Relaxed structures: TiMg

In TiMg, every Ti atom was replaced by Nb, Mo or Ta. Each began in the structure of TiMg, and the atoms and the lattice relaxed within its symmetry.

NbMg (Pm-3m), unstable to distortion according to a learned potential, relaxed in PBEsol:
{"group": "Pm-3m", "cell": {"a": 3.317}, "sites": [["Mg", "1b", 0.5, 0.5, 0.5], ["Nb", "1a", 0, 0, 0]]}

MoMg (Pm-3m), unstable to distortion according to a learned potential, relaxed in PBEsol:
{"group": "Pm-3m", "cell": {"a": 3.208}, "sites": [["Mg", "1b", 0.5, 0.5, 0.5], ["Mo", "1a", 0, 0, 0]]}

TaMg (Pm-3m), unstable to distortion according to a learned potential, relaxed in PBEsol:
{"group": "Pm-3m", "cell": {"a": 3.307}, "sites": [["Mg", "1b", 0.5, 0.5, 0.5], ["Ta", "1a", 0, 0, 0]]}

MoMg (Pm-3m), held on the lattice of TiMg, spin-polarized, relaxed in PBEsol:
{"group": "Pm-3m", "cell": {"a": 3.325}, "sites": [["Mg", "1b", 0.5, 0.5, 0.5], ["Mo", "1a", 0, 0, 0]]}
